Relaxed structures: La4PdNi

One point defect at a time was put into La4PdNi: La vacancy; La interstitial. The perfect cell has 24 atoms. Its lattice was held, and the atoms relaxed.

A neutral La vacancy in La4PdNi (P4/mcc), 24-atom cell, relaxed in PBEsol:
23
Lattice="7.0642 0 6.3744 0 7.0642 6.3744 0 -7.0642 6.3744" pbc="T T T"
La 1.132 -2.249 3.211
Ni 0.038 -0.038 4.919
La 2.573 -0.709 6.199
La 1.119 2.25 6.587
Pd 3.253 -3.324 7.412
Ni 0.094 -0.081 7.844
Pd 3.618 3.263 8.053
Ni 6.872 -0.176 8.565
La 2.059 -5.625 9.274
La 1.26 -2.279 9.315
La 5.553 -4.746 9.477
La 4.578 -1.324 9.661
La 5.742 2.2 9.866
La 1.977 1.336 10.064
Pd 3.482 3.752 11.037
Pd 3.646 -3.95 11.555
La 6.104 -2.255 12.671
La 2.205 -1.414 12.708
La 5.908 4.878 12.717
La 4.566 1.19 12.813
La 6.069 -5.689 12.856
La 4.703 -1.209 15.662
Ni 6.912 -0.223 16.949

A neutral La interstitial in La4PdNi (P4/mcc), 24-atom cell, relaxed in PBEsol:
25
Lattice="7.0642 0 6.3744 0 7.0642 6.3744 0 -7.0642 6.3744" pbc="T T T"
Ni 0.001 0.154 1.557
La 1.081 -2.214 2.988
Ni 0.086 0.12 4.51
La 1.088 -4.767 6.018
La 2.155 -1.117 6.256
La 1.151 2.352 6.398
La 4.906 1.213 6.488
Pd 3.261 -3.435 7.594
Ni 0.423 -2.786 7.879
Pd 3.563 3.577 8.059
La 2.166 -5.664 9.35
La 4.794 -1.069 9.389
La 5.425 -4.437 9.541
La 6.024 2.465 9.512
La 4.664 5.847 9.647
La 2.541 1.297 9.654
La 1.665 -2.193 10.036
Pd 3.446 3.706 11.05
Pd 3.55 -3.618 11.628
La 5.737 -1.958 12.502
La 4.81 1.394 12.534
La 5.86 4.871 12.778
La 2.321 -0.98 12.941
La 7.037 0.242 14.963
Ni 7.013 -0.062 17.798
